Relaxed structures: MgCdSTe

The amount of Ag in strained MgCdSTe was varied, by putting it in place of one Cd atom in cells of 36 and 16 atoms. In each cell the atoms and the lattice normal to the strained plane relaxed.

Ag substituting for Cd in MgCdSTe (P3m1), under +1% of biaxial strain in the (0001) plane (on the ordered crystal's own axes), 11.1% Ag, relaxed in PBE (VASP):
{"group": "R3m", "cell": {"a": 13.281, "c": 21.347}, "sites": [["Ag", "3a", 0, 0, 0.7902], ["Cd", "3a", 0, 0, 0.1192], ["Cd", "3a", 0, 0, 0.4537], ["Cd", "18c", 0.0036, 0.3343, 0.4538], ["Mg", "9b", 0.2177, 0.1089, 0.6005], ["Mg", "9b", 0.2218, 0.4437, 0.5998], ["Mg", "9b", 0.2221, 0.4443, 0.9337], ["S", "9b", 0.2212, 0.4423, 0.4866], ["S", "9b", 0.222, 0.444, 0.8193], ["S", "9b", 0.2222, 0.1111, 0.486], ["Te", "3a", 0, 0, 0.3188], ["Te", "3a", 0, 0, 0.6565], ["Te", "3a", 0, 0, 0.9853], ["Te", "18c", 0.0008, 0.3337, 0.319]]}

Ag substituting for Cd in MgCdSTe (P3m1), under +1% of biaxial strain in the (0001) plane (on the ordered crystal's own axes), 25% Ag, spin-polarized, relaxed in PBE (VASP):
16
Lattice="4.4269 0.0023 7.0877 -4.4269 0.0023 7.0877 4.4269 -7.6677 -0.0025" pbc="T T T"
Te 2.213 -6.402 2.59
Te 0 -2.559 2.665
Mg 4.412 -7.664 3.795
Mg 2.213 -3.864 3.776
S 4.424 -7.66 6.216
S 2.213 -3.826 6.211
Ag 6.64 -6.383 6.835
Cd 2.213 -6.417 6.868
Cd -0.034 -2.528 6.865
Cd 4.461 -2.528 6.865
Te 2.213 -6.386 9.752
Te 0 -2.557 9.753
Mg 4.441 -7.661 10.883
Mg 2.213 -3.833 10.89
S 4.429 -7.658 13.303
S 2.213 -3.822 13.311
